Monoclinic HgAlW2O8 from first principles

This crystal was built from CuInW2O8 (C2/c) by replacing In by Al, then replacing Cu by Hg.

Structure relaxed by PBEsol in the program VASP. Relaxed separately: the machine-learned potential PET-MAD-S 1.6.

Computing times, on virtual CPUs of a shared server
Method | k-points | One run
PBEsol (VASP) | 5×5×6 | 2.2 min on 12 CPUs
PET-MAD-S 1.6 | n/a | under 1 s on 1 CPU
One run is the wall time to compute the 24-atom cell from scratch, at fixed geometry with those k-points, plus any analysis of its bands, orbitals and charges, which differs between methods.

A machine-learned potential finds that this structure, once disturbed, distorts and gains at least 13 meV per atom. The density of states is a broadened average over interpolated bands, and can be 20% or more from the value at the Fermi level itself.

Monoclinic, C2/c (No. 15), with a = 9.548 Å, b = 11.423 Å, c = 5.053 Å, β = 91.4°
O 8f (0.104, 0.1743, 0.573), 8f (0.161, 0.5342, 0.016), 8f (0.136, 0.2996, 0.151), 8f (0.127, 0.0667, 0.095)
Hg 4e (0, 0.6384, 1/4)
Al 4e (0, 0.1756, 1/4)
W 8f (0.269, 0.4101, 0.231)

Property | Method and value
Formation energy (eV/atom) | PBEsol gives −2.034
Volume per atom (Å³) | PBEsol gives 11.48, PET-MAD-S 1.6 gives 11.60
Bulk modulus (GPa) | PET-MAD-S 1.6 gives 82
Density of states within 0.4 eV of E_F (states/eV per atom) | PBEsol gives 0.22

It has no band gap in PBEsol, and the states at the Fermi level are mainly W d and Hg s.

At 0 K, PET-MAD-S 1.6 finds no imaginary vibration in a supercell of 48 atoms.